Relaxed structures: Si7C

In Si7C, one Si atom in 28 (next to 1 C) was replaced by B, N or P. All runs used one cell of 32 atoms, in which the atoms and the lattice relaxed.

B substituting for Si (next to 1 C) in Si7C (P-43m), 1 in 28, relaxed in PBEsol (GPAW):
{"group": "R3m", "cell": {"a": 14.503, "c": 8.827}, "sites": [["B", "3a", 0, 0, 0.0303], ["C", "3a", 0, 0, 0.2274], ["C", "9b", 0.0003, 0.5002, 0.2534], ["Si", "9b", 0.0734, 0.1468, 0.927], ["Si", "9b", 0.0913, 0.1827, 0.6648], ["Si", "9b", 0.1461, 0.073, 0.3167], ["Si", "9b", 0.165, 0.0825, 0.5798], ["Si", "9b", 0.1668, 0.3337, 0.3602], ["Si", "18c", 0.0831, 0.4151, 0.9169], ["Si", "18c", 0.0955, 0.4126, 0.6558]]}

P substituting for Si (next to 1 C) in Si7C (P-43m), 1 in 28, relaxed in PBEsol (GPAW):
{"group": "R3m", "cell": {"a": 14.568, "c": 8.962}, "sites": [["C", "3a", 0, 0, 0.2463], ["C", "9b", 0, 0.5, 0.2503], ["P", "3a", 0, 0, 0.0225], ["Si", "9b", 0.0825, 0.1651, 0.9171], ["Si", "9b", 0.0917, 0.1834, 0.6575], ["Si", "9b", 0.1497, 0.0749, 0.3242], ["Si", "9b", 0.1662, 0.0831, 0.5827], ["Si", "9b", 0.1669, 0.3338, 0.3595], ["Si", "18c", 0.0832, 0.4157, 0.917], ["Si", "18c", 0.0935, 0.4084, 0.6593]]}
